Computed properties of Ir5InAl4 (P4/mmm)

The starting structure is a calculated one from the Alexandria database (agm006119809).

How was it computed?
We optimised the atoms and lattice with plane-wave r2SCAN in our DFT code, keeping the symmetry. For comparison we relaxed it with PBEsol (our DFT code) and the machine-learned potential PET-MAD-S 1.6.

Computing times, on virtual CPUs of a shared AMD EPYC server
Method | k-points | One run
r2SCAN (our DFT code) | 12×12×2 | 58 s on 1 CPU
r2SCAN (VASP) | 12×12×2 | not given
PBEsol (our DFT code) | 12×12×2 | 31 s on 1 CPU
r2SCAN+SOC (our DFT code) | 12×12×2 | 72 s on 2 CPUs
HSE06 (our DFT code) | 11×11×2 | 32 s on 6 CPUs
PET-MAD-S 1.6 | n/a | under 1 s on 1 CPU
One run is the wall time to compute the 10-atom cell from scratch, at fixed geometry with those k-points, plus any analysis of its bands, orbitals and charges, which differs between methods.

The density of states is a broadened average over interpolated bands, and can be 20% or more from the value at the Fermi level itself.

Where are the atoms?
The crystal is tetragonal (P4/mmm). Its primitive cell in POSCAR format:
Ir5InAl4
1.0
2.9823 0 0
0 2.9823 0
0 0 15.8636
Al In Ir
4 1 5
Direct
0.5 0.5 0.0957
0.5 0.5 0.9043
0.5 0.5 0.288
0.5 0.5 0.712
0.5 0.5 0.5
0 0 0
0 0 0.1883
0 0 0.8117
0 0 0.3774
0 0 0.6226

What is known of its stability?
At 0 K, PBEsol finds no imaginary vibration at the zone centre.

What does the calculation predict?
Property | r2SCAN | PBEsol | PET-MAD-S 1.6
Formation energy (eV/atom) | −0.868 | −0.763 | −0.856
Volume per atom (Å³) | 14.11 | 14.02 | 14.16
Bulk modulus (GPa) | n/a | 231 | 197
Density of states at E_F (states/eV per atom) | 0.23 | 0.24 | n/a
Shear modulus (GPa) | n/a | 108 | 103
Debye temperature from elasticity (K) | n/a | 383 | 373
Highest phonon at Γ (cm⁻¹) | n/a | 444 | 435

It has no band gap in r2SCAN, and the states at the Fermi level are mainly Ir d. It has none in HSE06 either.